Relaxed structures: Co2NiAg

In Co2NiAg, one Ni atom in 8 was replaced by Al or Zn. All runs used one cell of 32 atoms, in which the atoms and the lattice relaxed.

Co2NiAg (P4/mmm), spin-polarized, relaxed in r2SCAN:
{"group": "P4/mmm", "cell": {"a": 3.605, "c": 3.85}, "sites": [["Ag", "1a", 0, 0, 0], ["Co", "2e", 0, 0.5, 0.5], ["Ni", "1c", 0.5, 0.5, 0]]}

Al substituting for Ni in Co2NiAg (P4/mmm), 1 in 8, spin-polarized, relaxed in r2SCAN:
{"group": "I4/mmm", "cell": {"a": 10.196, "c": 7.756}, "sites": [["Ag", "8i", 0, 0.2509, 0], ["Ag", "8j", 0, 0.2513, 0.5], ["Al", "2a", 0, 0, 0], ["Co", "16k", 0.1248, 0.3752, 0.25], ["Co", "16m", 0.1247, 0.1247, 0.2539], ["Ni", "2b", 0, 0, 0.5], ["Ni", "4c", 0, 0.5, 0], ["Ni", "8h", 0.2493, 0.2493, 0]]}

Al substituting for Ni in Co2NiAg (P4/mmm), 1 in 8, spin-polarized, relaxed in PBEsol:
{"group": "I4/mmm", "cell": {"a": 10.136, "c": 7.526}, "sites": [["Ag", "8i", 0, 0.2505, 0], ["Ag", "8j", 0, 0.2506, 0.5], ["Al", "2a", 0, 0, 0], ["Co", "16k", 0.1241, 0.3759, 0.25], ["Co", "16m", 0.127, 0.127, 0.2536], ["Ni", "2b", 0, 0, 0.5], ["Ni", "4c", 0, 0.5, 0], ["Ni", "8h", 0.2499, 0.2499, 0]]}

Zn substituting for Ni in Co2NiAg (P4/mmm), 1 in 8, spin-polarized, relaxed in r2SCAN:
{"group": "I4/mmm", "cell": {"a": 10.188, "c": 7.767}, "sites": [["Ag", "8i", 0, 0.2501, 0], ["Ag", "8j", 0, 0.2513, 0.5], ["Co", "16k", 0.1244, 0.3756, 0.25], ["Co", "16m", 0.1261, 0.1261, 0.2544], ["Ni", "2b", 0, 0, 0.5], ["Ni", "4c", 0, 0.5, 0], ["Ni", "8h", 0.2495, 0.2495, 0], ["Zn", "2a", 0, 0, 0]]}

Zn substituting for Ni in Co2NiAg (P4/mmm), 1 in 8, spin-polarized, relaxed in PBEsol:
{"group": "I4/mmm", "cell": {"a": 10.125, "c": 7.542}, "sites": [["Ag", "8i", 0, 0.2501, 0], ["Ag", "8j", 0, 0.2507, 0.5], ["Co", "16k", 0.1246, 0.3754, 0.25], ["Co", "16m", 0.1278, 0.1278, 0.254], ["Ni", "2b", 0, 0, 0.5], ["Ni", "4c", 0, 0.5, 0], ["Ni", "8h", 0.2499, 0.2499, 0], ["Zn", "2a", 0, 0, 0]]}
